Relaxed structures: KCdCrBr6

Biaxial strain was applied to KCdCrBr6 in the (0001) plane. Positive strain is tensile. The atoms and the rest of the lattice relaxed, so that the only stress is the imposed one.

KCdCrBr6 (P312), spin-polarized, relaxed in HSE06 (VASP):
{"group": "P312", "cell": {"a": 6.92, "c": 7.294}, "sites": [["Br", "6l", 0.3046, 0.02, 0.2969], ["Cd", "1f", "2/3", "1/3", 0.5], ["Cr", "1b", 0, 0, 0.5], ["K", "1c", "1/3", "2/3", 0]]}

KCdCrBr6 (P312), spin-polarized, relaxed in r2SCAN (VASP):
{"group": "P312", "cell": {"a": 6.893, "c": 7.159}, "sites": [["Br", "6l", 0.3054, 0.0189, 0.2924], ["Cd", "1f", "2/3", "1/3", 0.5], ["Cr", "1b", 0, 0, 0.5], ["K", "1c", "1/3", "2/3", 0]]}

KCdCrBr6 (P312), -1% biaxial strain in the (0001) plane, spin-polarized, relaxed in HSE06 (VASP):
{"group": "P312", "cell": {"a": 6.852, "c": 7.413}, "sites": [["Br", "6l", 0.3048, 0.0169, 0.2993], ["Cd", "1f", "2/3", "1/3", 0.5], ["Cr", "1b", 0, 0, 0.5], ["K", "1c", "1/3", "2/3", 0]]}

KCdCrBr6 (P312), -1% biaxial strain in the (0001) plane, spin-polarized, relaxed in PBEsol (VASP):
{"group": "P312", "cell": {"a": 6.76, "c": 7.264}, "sites": [["Br", "6l", 0.3042, 0.0158, 0.2968], ["Cd", "1f", "2/3", "1/3", 0.5], ["Cr", "1b", 0, 0, 0.5], ["K", "1c", "1/3", "2/3", 0]]}

KCdCrBr6 (P312), -1% biaxial strain in the (0001) plane, spin-polarized, relaxed in r2SCAN (VASP):
{"group": "P312", "cell": {"a": 6.825, "c": 7.265}, "sites": [["Br", "6l", 0.3057, 0.016, 0.2946], ["Cd", "1f", "2/3", "1/3", 0.5], ["Cr", "1b", 0, 0, 0.5], ["K", "1c", "1/3", "2/3", 0]]}

KCdCrBr6 (P312), -0.5% biaxial strain in the (0001) plane, spin-polarized, relaxed in HSE06 (VASP):
{"group": "P312", "cell": {"a": 6.886, "c": 7.347}, "sites": [["Br", "6l", 0.3047, 0.0185, 0.2979], ["Cd", "1f", "2/3", "1/3", 0.5], ["Cr", "1b", 0, 0, 0.5], ["K", "1c", "1/3", "2/3", 0]]}

KCdCrBr6 (P312), -0.5% biaxial strain in the (0001) plane, spin-polarized, relaxed in PBEsol (VASP):
{"group": "P312", "cell": {"a": 6.794, "c": 7.206}, "sites": [["Br", "6l", 0.304, 0.0175, 0.2956], ["Cd", "1f", "2/3", "1/3", 0.5], ["Cr", "1b", 0, 0, 0.5], ["K", "1c", "1/3", "2/3", 0]]}

KCdCrBr6 (P312), -0.5% biaxial strain in the (0001) plane, spin-polarized, relaxed in r2SCAN (VASP):
{"group": "P312", "cell": {"a": 6.86, "c": 7.211}, "sites": [["Br", "6l", 0.3055, 0.0175, 0.2935], ["Cd", "1f", "2/3", "1/3", 0.5], ["Cr", "1b", 0, 0, 0.5], ["K", "1c", "1/3", "2/3", 0]]}

KCdCrBr6 (P312), +0.5% biaxial strain in the (0001) plane, spin-polarized, relaxed in HSE06 (VASP):
{"group": "P312", "cell": {"a": 6.955, "c": 7.245}, "sites": [["Br", "6l", 0.3044, 0.0213, 0.296], ["Cd", "1f", "2/3", "1/3", 0.5], ["Cr", "1b", 0, 0, 0.5], ["K", "1c", "1/3", "2/3", 0]]}

KCdCrBr6 (P312), +0.5% biaxial strain in the (0001) plane, spin-polarized, relaxed in PBEsol (VASP):
{"group": "P312", "cell": {"a": 6.862, "c": 7.098}, "sites": [["Br", "6l", 0.3037, 0.0208, 0.2933], ["Cd", "1f", "2/3", "1/3", 0.5], ["Cr", "1b", 0, 0, 0.5], ["K", "1c", "1/3", "2/3", 0]]}

KCdCrBr6 (P312), +0.5% biaxial strain in the (0001) plane, spin-polarized, relaxed in r2SCAN (VASP):
{"group": "P312", "cell": {"a": 6.929, "c": 7.1}, "sites": [["Br", "6l", 0.3052, 0.0205, 0.2911], ["Cd", "1f", "2/3", "1/3", 0.5], ["Cr", "1b", 0, 0, 0.5], ["K", "1c", "1/3", "2/3", 0]]}

KCdCrBr6 (P312), +1% biaxial strain in the (0001) plane, spin-polarized, relaxed in HSE06 (VASP):
{"group": "P312", "cell": {"a": 6.99, "c": 7.205}, "sites": [["Br", "6l", 0.3042, 0.0225, 0.2953], ["Cd", "1f", "2/3", "1/3", 0.5], ["Cr", "1b", 0, 0, 0.5], ["K", "1c", "1/3", "2/3", 0]]}

KCdCrBr6 (P312), +1% biaxial strain in the (0001) plane, spin-polarized, relaxed in PBEsol (VASP):
{"group": "P312", "cell": {"a": 6.896, "c": 7.038}, "sites": [["Br", "6l", 0.3036, 0.0224, 0.2919], ["Cd", "1f", "2/3", "1/3", 0.5], ["Cr", "1b", 0, 0, 0.5], ["K", "1c", "1/3", "2/3", 0]]}

KCdCrBr6 (P312), +1% biaxial strain in the (0001) plane, spin-polarized, relaxed in r2SCAN (VASP):
{"group": "P312", "cell": {"a": 6.963, "c": 7.049}, "sites": [["Br", "6l", 0.3051, 0.0218, 0.29], ["Cd", "1f", "2/3", "1/3", 0.5], ["Cr", "1b", 0, 0, 0.5], ["K", "1c", "1/3", "2/3", 0]]}

KCdCrBr6 (P312), +1% biaxial strain in the (0001) plane, other dimensions held, spin-polarized, relaxed in HSE06 (VASP):
{"group": "P312", "cell": {"a": 6.99, "c": 7.297}, "sites": [["Br", "6l", 0.3041, 0.0218, 0.2978], ["Cd", "1f", "2/3", "1/3", 0.5], ["Cr", "1b", 0, 0, 0.5], ["K", "1c", "1/3", "2/3", 0]]}

KCdCrBr6 (P312), +1% biaxial strain in the (0001) plane, other dimensions held, spin-polarized, relaxed in PBEsol (VASP):
{"group": "P312", "cell": {"a": 6.896, "c": 7.151}, "sites": [["Br", "6l", 0.3035, 0.0213, 0.2952], ["Cd", "1f", "2/3", "1/3", 0.5], ["Cr", "1b", 0, 0, 0.5], ["K", "1c", "1/3", "2/3", 0]]}

KCdCrBr6 (P312), +1% biaxial strain in the (0001) plane, other dimensions held, spin-polarized, relaxed in r2SCAN (VASP):
{"group": "P312", "cell": {"a": 6.963, "c": 7.153}, "sites": [["Br", "6l", 0.305, 0.021, 0.293], ["Cd", "1f", "2/3", "1/3", 0.5], ["Cr", "1b", 0, 0, 0.5], ["K", "1c", "1/3", "2/3", 0]]}
